Relaxed structures: BiSb5Te9

In BiSb5Te9, one Bi atom in 4 was replaced by Cd or Sn. All runs used one cell of 60 atoms, in which the atoms and the lattice relaxed.

BiSb5Te9 (P3m1), relaxed in r2SCAN+D3(BJ):
{"group": "P3m1", "cell": {"a": 4.295, "c": 31.084}, "sites": [["Bi", "1c", "2/3", "1/3", 0.0639], ["Sb", "1a", 0, 0, 0.7293], ["Sb", "1a", 0, 0, 0.9336], ["Sb", "1b", "1/3", "2/3", 0.3982], ["Sb", "1b", "1/3", "2/3", 0.6028], ["Sb", "1c", "2/3", "1/3", 0.2718], ["Te", "1a", 0, 0, 0.1207], ["Te", "1a", 0, 0, 0.3351], ["Te", "1a", 0, 0, 0.5484], ["Te", "1b", "1/3", "2/3", 0.2175], ["Te", "1b", "1/3", "2/3", 0.7836], ["Te", "1b", "1/3", "2/3", 0.9969], ["Te", "1c", "2/3", "1/3", 0.4526], ["Te", "1c", "2/3", "1/3", 0.6661], ["Te", "1c", "2/3", "1/3", 0.8795]]}

Cd substituting for Bi in BiSb5Te9 (P3m1), 1 in 4, relaxed in r2SCAN+D3(BJ):
{"group": "P3m1", "cell": {"a": 8.567, "c": 30.823}, "sites": [["Bi", "3d", 0.0018, 0.5009, 0.0652], ["Cd", "1a", 0, 0, 0.0656], ["Sb", "1a", 0, 0, 0.2697], ["Sb", "1b", "1/3", "2/3", 0.3977], ["Sb", "1b", "1/3", "2/3", 0.6028], ["Sb", "1c", "2/3", "1/3", 0.731], ["Sb", "1c", "2/3", "1/3", 0.9373], ["Sb", "3d", 0.0011, 0.5005, 0.2691], ["Sb", "3d", 0.1659, 0.3318, 0.934], ["Sb", "3d", 0.1667, 0.3335, 0.7314], ["Sb", "3d", 0.3335, 0.1667, 0.6031], ["Sb", "3d", 0.3336, 0.1668, 0.3974], ["Te", "1a", 0, 0, 0.4527], ["Te", "1a", 0, 0, 0.6669], ["Te", "1a", 0, 0, 0.8784], ["Te", "1b", "1/3", "2/3", 0.2142], ["Te", "1b", "1/3", "2/3", 0.7866], ["Te", "1b", "1/3", "2/3", 0.9969], ["Te", "1c", "2/3", "1/3", 0.1224], ["Te", "1c", "2/3", "1/3", 0.334], ["Te", "1c", "2/3", "1/3", 0.5479], ["Te", "3d", 0.0004, 0.5002, 0.6669], ["Te", "3d", 0.1637, 0.3273, 0.1189], ["Te", "3d", 0.1665, 0.3329, 0.5479], ["Te", "3d", 0.1668, 0.3336, 0.334], ["Te", "3d", 0.3237, 0.1619, 0.9977], ["Te", "3d", 0.3322, 0.1661, 0.2145], ["Te", "3d", 0.3338, 0.1669, 0.7862], ["Te", "3d", 0.5001, 0.0003, 0.4527], ["Te", "3d", 0.5017, 0.0034, 0.8798]]}

Cd substituting for Bi in BiSb5Te9 (P3m1), 1 in 4, relaxed in rVV10:
{"group": "P3m1", "cell": {"a": 8.789, "c": 30.617}, "sites": [["Bi", "3d", 0.0015, 0.5007, 0.0666], ["Cd", "1a", 0, 0, 0.0681], ["Sb", "1a", 0, 0, 0.2682], ["Sb", "1b", "1/3", "2/3", 0.3997], ["Sb", "1b", "1/3", "2/3", 0.6007], ["Sb", "1c", "2/3", "1/3", 0.7324], ["Sb", "1c", "2/3", "1/3", 0.9366], ["Sb", "3d", 0.0014, 0.5007, 0.2672], ["Sb", "3d", 0.1661, 0.3321, 0.9328], ["Sb", "3d", 0.1668, 0.3336, 0.7328], ["Sb", "3d", 0.3334, 0.1667, 0.601], ["Sb", "3d", 0.3334, 0.1667, 0.399], ["Te", "1a", 0, 0, 0.4554], ["Te", "1a", 0, 0, 0.6666], ["Te", "1a", 0, 0, 0.8761], ["Te", "1b", "1/3", "2/3", 0.211], ["Te", "1b", "1/3", "2/3", 0.7891], ["Te", "1b", "1/3", "2/3", 0.9974], ["Te", "1c", "2/3", "1/3", 0.1249], ["Te", "1c", "2/3", "1/3", 0.3339], ["Te", "1c", "2/3", "1/3", 0.5447], ["Te", "3d", 0.0005, 0.5002, 0.6665], ["Te", "3d", 0.1638, 0.3276, 0.1217], ["Te", "3d", 0.1664, 0.3329, 0.5448], ["Te", "3d", 0.1668, 0.3336, 0.334], ["Te", "3d", 0.3236, 0.1618, 0.9985], ["Te", "3d", 0.332, 0.166, 0.2117], ["Te", "3d", 0.3339, 0.1669, 0.7886], ["Te", "3d", 0.5004, 0.0007, 0.4556], ["Te", "3d", 0.5015, 0.0031, 0.8776]]}

Sn substituting for Bi in BiSb5Te9 (P3m1), 1 in 4, relaxed in r2SCAN+D3(BJ):
{"group": "P3m1", "cell": {"a": 8.572, "c": 30.967}, "sites": [["Bi", "3d", 0.0001, 0.5001, 0.0645], ["Sb", "1a", 0, 0, 0.271], ["Sb", "1b", "1/3", "2/3", 0.3983], ["Sb", "1b", "1/3", "2/3", 0.6028], ["Sb", "1c", "2/3", "1/3", 0.7301], ["Sb", "1c", "2/3", "1/3", 0.9382], ["Sb", "3d", 0.0004, 0.5002, 0.2701], ["Sb", "3d", 0.1668, 0.3336, 0.7304], ["Sb", "3d", 0.1674, 0.3348, 0.9331], ["Sb", "3d", 0.3331, 0.1665, 0.603], ["Sb", "3d", 0.3331, 0.1666, 0.3976], ["Sn", "1a", 0, 0, 0.0648], ["Te", "1a", 0, 0, 0.4525], ["Te", "1a", 0, 0, 0.6666], ["Te", "1a", 0, 0, 0.8787], ["Te", "1b", "1/3", "2/3", 0.2151], ["Te", "1b", "1/3", "2/3", 0.7852], ["Te", "1b", "1/3", "2/3", 0.9968], ["Te", "1c", "2/3", "1/3", 0.1214], ["Te", "1c", "2/3", "1/3", 0.3341], ["Te", "1c", "2/3", "1/3", 0.5483], ["Te", "3d", 0.0004, 0.5002, 0.6665], ["Te", "3d", 0.1637, 0.3273, 0.1205], ["Te", "3d", 0.1666, 0.3331, 0.5481], ["Te", "3d", 0.1668, 0.3337, 0.3343], ["Te", "3d", 0.3311, 0.1656, 0.9974], ["Te", "3d", 0.333, 0.1665, 0.216], ["Te", "3d", 0.3339, 0.167, 0.785], ["Te", "3d", 0.5003, 0.0006, 0.4526], ["Te", "3d", 0.5007, 0.0014, 0.8796]]}

Sn substituting for Bi in BiSb5Te9 (P3m1), 1 in 4, relaxed in rVV10:
{"group": "P3m1", "cell": {"a": 8.796, "c": 30.71}, "sites": [["Bi", "3d", 0.0005, 0.5003, 0.0661], ["Sb", "1a", 0, 0, 0.2691], ["Sb", "1b", "1/3", "2/3", 0.4002], ["Sb", "1b", "1/3", "2/3", 0.6008], ["Sb", "1c", "2/3", "1/3", 0.7317], ["Sb", "1c", "2/3", "1/3", 0.9365], ["Sb", "3d", 0.0007, 0.5003, 0.2684], ["Sb", "3d", 0.1668, 0.3337, 0.7321], ["Sb", "3d", 0.1673, 0.3346, 0.9314], ["Sb", "3d", 0.333, 0.1665, 0.601], ["Sb", "3d", 0.3332, 0.1666, 0.3996], ["Sn", "1a", 0, 0, 0.0669], ["Te", "1a", 0, 0, 0.4556], ["Te", "1a", 0, 0, 0.6663], ["Te", "1a", 0, 0, 0.8759], ["Te", "1b", "1/3", "2/3", 0.2121], ["Te", "1b", "1/3", "2/3", 0.7879], ["Te", "1b", "1/3", "2/3", 0.9972], ["Te", "1c", "2/3", "1/3", 0.1241], ["Te", "1c", "2/3", "1/3", 0.3344], ["Te", "1c", "2/3", "1/3", 0.5451], ["Te", "3d", 0.0005, 0.5003, 0.6662], ["Te", "3d", 0.165, 0.3299, 0.1237], ["Te", "3d", 0.1665, 0.3331, 0.5449], ["Te", "3d", 0.1668, 0.3337, 0.3346], ["Te", "3d", 0.3323, 0.1662, 0.9973], ["Te", "3d", 0.3332, 0.1666, 0.2131], ["Te", "3d", 0.3341, 0.167, 0.7878], ["Te", "3d", 0.5003, 0.0007, 0.4558], ["Te", "3d", 0.5006, 0.0011, 0.8767]]}
